Relaxed structures: InGaZnO4

In InGaZnO4, one In atom in 4 was replaced by Li, As or Se. All runs used one cell of 28 atoms, in which the atoms and the lattice relaxed.

Li substituting for In in InGaZnO4 (R3m), 1 in 4, spin-polarized, relaxed in r2SCAN (our DFT code) (doubtful: the result may have an error that comes from the set-up or the analysis):
{"group": "R3m", "cell": {"a": 6.61, "c": 26.008}, "sites": [["Ga", "3a", 0, 0, 0.432], ["Ga", "9b", 0.0002, 0.5001, 0.4331], ["In", "9b", 0.1691, 0.3383, 0.5464], ["Li", "3a", 0, 0, 0.1829], ["O", "3a", 0, 0, 0.1014], ["O", "3a", 0, 0, 0.3546], ["O", "3a", 0, 0, 0.5061], ["O", "3a", 0, 0, 0.9237], ["O", "9b", 0.0016, 0.5008, 0.0968], ["O", "9b", 0.0027, 0.5013, 0.5074], ["O", "9b", 0.1689, 0.3378, 0.6907], ["O", "9b", 0.1923, 0.3846, 0.2616], ["Zn", "3a", 0, 0, 0.9989], ["Zn", "9b", 0.168, 0.3361, 0.3355]]}

Li substituting for In in InGaZnO4 (R3m), 1 in 4, spin-polarized, relaxed in PBEsol (our DFT code) (doubtful: this method may have relaxed the cell to another structure than the given one):
{"group": "R3m", "cell": {"a": 6.624, "c": 25.504}, "sites": [["Ga", "3a", 0, 0, 0.4312], ["Ga", "9b", 0.1668, 0.3335, 0.767], ["In", "9b", 0.1676, 0.3351, 0.5492], ["Li", "3a", 0, 0, 0.209], ["O", "3a", 0, 0, 0.0954], ["O", "3a", 0, 0, 0.3536], ["O", "3a", 0, 0, 0.5059], ["O", "3a", 0, 0, 0.9252], ["O", "9b", 0.0006, 0.5003, 0.094], ["O", "9b", 0.0044, 0.5022, 0.5077], ["O", "9b", 0.1667, 0.3335, 0.6883], ["O", "9b", 0.1746, 0.3492, 0.2583], ["Zn", "3a", 0, 0, 0.0013], ["Zn", "9b", 0.1671, 0.3341, 0.333]]}

Li substituting for In in InGaZnO4 (R3m), 1 in 4, spin-polarized, relaxed in r2SCAN+D4 (our DFT code) (doubtful: the result may have an error that comes from the set-up or the analysis):
{"group": "R3m", "cell": {"a": 6.591, "c": 25.935}, "sites": [["Ga", "3a", 0, 0, 0.068], ["Ga", "9b", 0.1667, 0.3335, 0.4002], ["In", "9b", 0.0049, 0.5024, 0.2868], ["Li", "3a", 0, 0, 0.3164], ["O", "3a", 0, 0, 0.1454], ["O", "3a", 0, 0, 0.3988], ["O", "3a", 0, 0, 0.5762], ["O", "3a", 0, 0, 0.9939], ["O", "9b", 0.0042, 0.5021, 0.1427], ["O", "9b", 0.0486, 0.5243, 0.5718], ["O", "9b", 0.1674, 0.3349, 0.7365], ["O", "9b", 0.1677, 0.3355, 0.3258], ["Zn", "3a", 0, 0, 0.501], ["Zn", "9b", 0.0025, 0.5012, 0.498]]}

Li substituting for In in InGaZnO4 (R3m), 1 in 4, spin-polarized, relaxed in HSE06 (our DFT code) (doubtful: the result may have an error that comes from the set-up or the analysis):
{"group": "R3m", "cell": {"a": 6.618, "c": 26.13}, "sites": [["Ga", "3a", 0, 0, 0.4315], ["Ga", "9b", 0, 0.5, 0.4332], ["In", "9b", 0.1694, 0.3388, 0.5454], ["Li", "3a", 0, 0, 0.1807], ["O", "3a", 0, 0, 0.1023], ["O", "3a", 0, 0, 0.3544], ["O", "3a", 0, 0, 0.5056], ["O", "3a", 0, 0, 0.9229], ["O", "9b", 0.0014, 0.5007, 0.097], ["O", "9b", 0.0025, 0.5013, 0.5075], ["O", "9b", 0.1699, 0.3397, 0.6914], ["O", "9b", 0.1983, 0.3966, 0.2618], ["Zn", "3a", 0, 0, 0.9984], ["Zn", "9b", 0.1691, 0.3381, 0.3366]]}

Li substituting for In in InGaZnO4 (R3m), 1 in 4, spin-polarized, relaxed in HISS (our DFT code) (doubtful: the result may have an error that comes from the set-up or the analysis):
{"group": "R3m", "cell": {"a": 6.566, "c": 26.053}, "sites": [["Ga", "3a", 0, 0, 0.0684], ["Ga", "9b", 0.0001, 0.5, 0.0669], ["In", "9b", 0.0055, 0.5027, 0.288], ["Li", "3a", 0, 0, 0.3194], ["O", "3a", 0, 0, 0.1455], ["O", "3a", 0, 0, 0.3978], ["O", "3a", 0, 0, 0.5771], ["O", "3a", 0, 0, 0.9944], ["O", "9b", 0.0061, 0.5031, 0.1418], ["O", "9b", 0.0646, 0.5323, 0.5716], ["O", "9b", 0.1674, 0.3348, 0.7359], ["O", "9b", 0.1685, 0.3371, 0.326], ["Zn", "3a", 0, 0, 0.5018], ["Zn", "9b", 0.0047, 0.5023, 0.4969]]}

As substituting for In in InGaZnO4 (R3m), 1 in 4, relaxed in r2SCAN (our DFT code):
28
Lattice="-3.3047 -5.7239 0 -3.3441 5.7466 -0.0131 3.3008 1.9102 -8.6208" pbc="T T T"
Zn 1.64 -0.933 -8.596
Zn -0.031 1.922 -8.599
Zn 3.277 1.903 -8.596
O -1.442 -1.079 -6.77
O -3.472 1.825 -6.59
O -0.107 1.967 -6.632
O -1.667 4.951 -6.59
In -1.762 -2.757 -5.567
In -0.148 0.038 -5.567
As -3.61 0.173 -5.646
In -1.716 2.895 -5.486
O -1.642 6.668 -4.596
O -0.02 -1.9 -4.484
O -1.592 1.063 -4.411
O -0.067 3.704 -4.411
O -1.64 -2.901 -2.519
Ga -3.325 -1.911 -2.527
O -3.347 0.021 -2.51
O 0.037 0.004 -2.519
Ga -4.973 0.96 -2.485
Ga -1.663 0.968 -2.527
Ga -3.346 3.836 -2.525
O -1.712 2.893 -2.414
O -3.28 -1.886 -0.576
O -1.662 0.916 -0.576
O -5.01 0.981 -0.497
O -3.357 3.843 -0.542
Zn -1.667 2.867 -0.05

As substituting for In in InGaZnO4 (R3m), 1 in 4, relaxed in PBEsol (our DFT code):
28
Lattice="-3.3079 -5.7294 0 -3.3324 5.7436 -0.0007 3.3151 1.9056 -8.5993" pbc="T T T"
Zn -0.006 1.91 -8.577
Zn -1.67 4.796 -8.566
Zn -0.029 7.638 -8.566
O -1.553 -1.017 -6.693
O -3.411 1.845 -6.568
O -0.067 1.945 -6.607
O -1.652 4.891 -6.568
In -1.732 -2.791 -5.551
In -0.106 0.025 -5.551
As -3.511 0.114 -5.584
In -1.701 2.888 -5.499
O -0.02 -1.902 -4.479
O -1.62 6.661 -4.545
O -1.643 1.024 -4.429
O -0.057 3.77 -4.429
O -1.65 -2.895 -2.524
Ga -3.322 -1.914 -2.514
O -3.333 0.011 -2.478
O 0.025 0.007 -2.524
Ga -4.968 0.955 -2.484
Ga -1.66 0.964 -2.514
Ga -3.337 3.833 -2.513
O -1.693 2.884 -2.429
O -3.287 -1.903 -0.551
O -1.652 0.928 -0.551
O -4.997 0.972 -0.496
O -3.343 3.837 -0.538
Zn -1.66 2.865 -0.02

As substituting for In in InGaZnO4 (R3m), 1 in 4, relaxed in r2SCAN+D4 (our DFT code):
28
Lattice="-3.2955 -5.708 0 -3.3328 5.7295 -0.012 3.2925 1.9044 -8.5976" pbc="T T T"
Zn 1.636 -0.932 -8.569
Zn -0.028 1.915 -8.576
Zn 3.27 1.898 -8.569
O -1.443 -1.073 -6.75
O -3.454 1.821 -6.572
O -0.102 1.958 -6.615
O -1.659 4.93 -6.572
In -1.755 -2.753 -5.551
In -0.144 0.037 -5.551
As -3.587 0.165 -5.626
In -1.712 2.888 -5.48
O -1.631 6.646 -4.579
O -0.021 -1.894 -4.471
O -1.593 1.059 -4.401
O -0.068 3.699 -4.401
O -1.637 -2.892 -2.515
Ga -3.316 -1.906 -2.519
O -3.335 0.019 -2.502
O 0.035 0.005 -2.515
Ga -4.957 0.956 -2.479
Ga -1.658 0.965 -2.519
Ga -3.336 3.826 -2.518
O -1.706 2.884 -2.408
O -3.271 -1.882 -0.571
O -1.656 0.915 -0.571
O -4.994 0.977 -0.495
O -3.348 3.832 -0.54
Zn -1.663 2.859 -0.049

As substituting for In in InGaZnO4 (R3m), 1 in 4, relaxed in HSE06 (our DFT code):
28
Lattice="-3.3074 -5.7286 0 -3.3468 5.7513 -0.0176 3.2978 1.9151 -8.636" pbc="T T T"
Zn 1.635 -0.926 -8.613
Zn -0.042 1.93 -8.612
Zn 3.27 1.906 -8.613
O -1.428 -1.088 -6.782
O -3.493 1.82 -6.598
O -0.121 1.976 -6.637
O -1.671 4.974 -6.598
As -3.642 0.19 -5.66
In -1.77 -2.751 -5.582
In -0.159 0.039 -5.582
In -1.713 2.895 -5.469
O 1.695 0.927 -4.602
O -0.018 -1.903 -4.497
O -1.58 1.063 -4.417
O -0.06 3.696 -4.417
O -1.638 -2.904 -2.521
Ga -3.328 -1.911 -2.537
O -3.355 0.024 -2.527
O 0.039 0.001 -2.521
Ga -4.98 0.962 -2.489
Ga -1.666 0.968 -2.537
Ga -3.346 3.838 -2.536
O -1.713 2.895 -2.429
O -3.284 -1.884 -0.587
O -1.667 0.916 -0.587
O -3.356 3.843 -0.55
O -5.019 0.985 -0.504
Zn -1.664 2.867 -0.049

As substituting for In in InGaZnO4 (R3m), 1 in 4, relaxed in HISS (our DFT code):
28
Lattice="-3.2828 -5.6861 0 -3.3226 5.709 -0.0209 3.2692 1.9032 -8.6022" pbc="T T T"
Zn 1.614 -0.914 -8.573
Zn -0.048 1.919 -8.572
Zn 3.237 1.898 -8.573
O -1.39 -1.096 -6.767
O -3.478 1.798 -6.574
O -0.129 1.966 -6.614
O -1.658 4.951 -6.574
As -3.63 0.197 -5.653
In -1.764 -2.725 -5.56
In -0.166 0.042 -5.56
In -1.703 2.875 -5.446
O 1.679 0.923 -4.594
O -0.019 -1.888 -4.481
O -1.548 1.069 -4.393
O -0.061 3.644 -4.393
O -1.623 -2.883 -2.511
Ga -3.305 -1.896 -2.53
O -3.333 0.026 -2.531
O 0.041 -0.001 -2.511
Ga -4.944 0.956 -2.48
Ga -1.655 0.962 -2.53
Ga -3.324 3.811 -2.529
O -1.706 2.877 -2.421
O -3.26 -1.866 -0.591
O -1.659 0.908 -0.591
O -4.984 0.979 -0.503
O -3.334 3.817 -0.546
Zn -1.655 2.848 -0.048

Se substituting for In in InGaZnO4 (R3m), 1 in 4, relaxed in r2SCAN (our DFT code):
{"group": "R3m", "cell": {"a": 6.657, "c": 25.678}, "sites": [["Ga", "3a", 0, 0, 0.4309], ["Ga", "9b", 0.1674, 0.3349, 0.7651], ["In", "9b", 0.1687, 0.3374, 0.5462], ["O", "3a", 0, 0, 0.0958], ["O", "3a", 0, 0, 0.3541], ["O", "3a", 0, 0, 0.507], ["O", "3a", 0, 0, 0.9233], ["O", "9b", 0.0009, 0.5005, 0.3543], ["O", "9b", 0.0016, 0.5008, 0.0961], ["O", "9b", 0.0026, 0.5013, 0.9224], ["O", "9b", 0.012, 0.506, 0.5065], ["Se", "3a", 0, 0, 0.2274], ["Zn", "3a", 0, 0, 0.9998], ["Zn", "9b", 0.1669, 0.3339, 0.3347]]}

Se substituting for In in InGaZnO4 (R3m), 1 in 4, relaxed in PBEsol (our DFT code):
{"group": "R3m", "cell": {"a": 6.65, "c": 25.733}, "sites": [["Ga", "3a", 0, 0, 0.0682], ["Ga", "9b", 0.0007, 0.5003, 0.0688], ["In", "9b", 0.0035, 0.5017, 0.2854], ["O", "3a", 0, 0, 0.145], ["O", "3a", 0, 0, 0.4042], ["O", "3a", 0, 0, 0.5765], ["O", "3a", 0, 0, 0.9911], ["O", "9b", 0.167, 0.334, 0.7361], ["O", "9b", 0.1678, 0.3356, 0.4797], ["O", "9b", 0.17, 0.3401, 0.3261], ["O", "9b", 0.1783, 0.3566, 0.9112], ["Se", "3a", 0, 0, 0.2807], ["Zn", "3a", 0, 0, 0.4999], ["Zn", "9b", 0.1678, 0.3356, 0.8326]]}

Se substituting for In in InGaZnO4 (R3m), 1 in 4, relaxed in vdW-DF3-opt1 (Quantum ESPRESSO):
{"group": "R3m", "cell": {"a": 6.659, "c": 25.797}, "sites": [["Ga", "3a", 0, 0, 0.0682], ["Ga", "9b", 0.0008, 0.5004, 0.0688], ["In", "9b", 0.0025, 0.5013, 0.2853], ["O", "3a", 0, 0, 0.1451], ["O", "3a", 0, 0, 0.4038], ["O", "3a", 0, 0, 0.5768], ["O", "3a", 0, 0, 0.9916], ["O", "9b", 0.1667, 0.3334, 0.7357], ["O", "9b", 0.1675, 0.3351, 0.4796], ["O", "9b", 0.1694, 0.3387, 0.3257], ["O", "9b", 0.1737, 0.3473, 0.9113], ["Se", "3a", 0, 0, 0.281], ["Zn", "3a", 0, 0, 0.5004], ["Zn", "9b", 0.1676, 0.3351, 0.8331]]}

Se substituting for In in InGaZnO4 (R3m), 1 in 4, relaxed in r2SCAN+D4 (our DFT code):
{"group": "R3m", "cell": {"a": 6.639, "c": 25.605}, "sites": [["Ga", "3a", 0, 0, 0.0691], ["Ga", "9b", 0.0015, 0.5008, 0.0683], ["In", "9b", 0.0038, 0.5019, 0.287], ["O", "3a", 0, 0, 0.1459], ["O", "3a", 0, 0, 0.4042], ["O", "3a", 0, 0, 0.5767], ["O", "3a", 0, 0, 0.9931], ["O", "9b", 0.1671, 0.3343, 0.4791], ["O", "9b", 0.1673, 0.3347, 0.7371], ["O", "9b", 0.1676, 0.3353, 0.9109], ["O", "9b", 0.1721, 0.3443, 0.3267], ["Se", "3a", 0, 0, 0.2731], ["Zn", "3a", 0, 0, 0.5002], ["Zn", "9b", 0.0005, 0.5002, 0.4988]]}
